SrCaPt2Al (Imm2)

This crystal was built from Ca2Pt2Ga (Immm) by replacing 50% of the Ca by Sr in an ordered pattern, then replacing Ga by Al.

Structure relaxed by r2SCAN in a DFT program. Relaxed separately: the hybrid HISS+SOC, PBEsol and the machine-learned potential PET-MAD-S 1.6.

Computing times, on virtual CPUs of a shared AMD EPYC server
Method | k-points | One run
r2SCAN | 11×11×11 | 2.7 min on 1 CPU
PBEsol | 11×11×11 | 1.8 min on 1 CPU
HISS+SOC | 9×9×9 | 3.6 min on 16 CPUs
PET-MAD-S 1.6 | n/a | under 1 s on 1 CPU
One run is the wall time to compute the 5-atom cell from scratch, at fixed geometry with those k-points, plus any analysis of its bands, orbitals and charges, which differs between methods.

HISS+SOC tends to make a metal's bands too wide and its moments too large, so a GGA is often nearer to measurement. HISS is a doubly range-separated hybrid on PBE, with exact exchange only at middle range. The density of states is a broadened average over interpolated bands, and can be 20% or more from the value at the Fermi level itself.

The crystal is orthorhombic (Imm2). Its primitive cell in POSCAR format:
SrCaPt2Al
1.0
4.7105 -2.0797 2.8838
4.7105 2.0797 -2.8838
-4.7105 2.0776 2.8853
Sr Ca Al Pt
1 1 1 2
Direct
0.3034 0.3034 0
0.6908 0.6908 0
0.0015 0.5015 0.5
0.2515 0.0021 0.2494
0.7527 0.0021 0.7506

At 0 K, r2SCAN finds no imaginary vibration at the zone centre.

Formation energy (eV/atom): r2SCAN gives −0.996, PBEsol gives −0.891, PET-MAD-S 1.6 gives −1.000
Volume per atom (Å³): r2SCAN gives 22.60, HISS+SOC gives 22.61, PBEsol gives 22.00, PET-MAD-S 1.6 gives 22.63
Bulk modulus (GPa): PBEsol gives 79, PET-MAD-S 1.6 gives 67
Density of states at E_F (states/eV per atom): r2SCAN gives 0.35, HISS+SOC gives 0.28, PBEsol gives 0.40
Shear modulus (GPa): PBEsol gives 37, PET-MAD-S 1.6 gives 36
Debye temperature from elasticity (K): PBEsol gives 251, PET-MAD-S 1.6 gives 250
Highest phonon at Γ (cm⁻¹): r2SCAN gives 333, PBEsol gives 334, PET-MAD-S 1.6 gives 318

It has no band gap in r2SCAN. It has none in HISS+SOC either.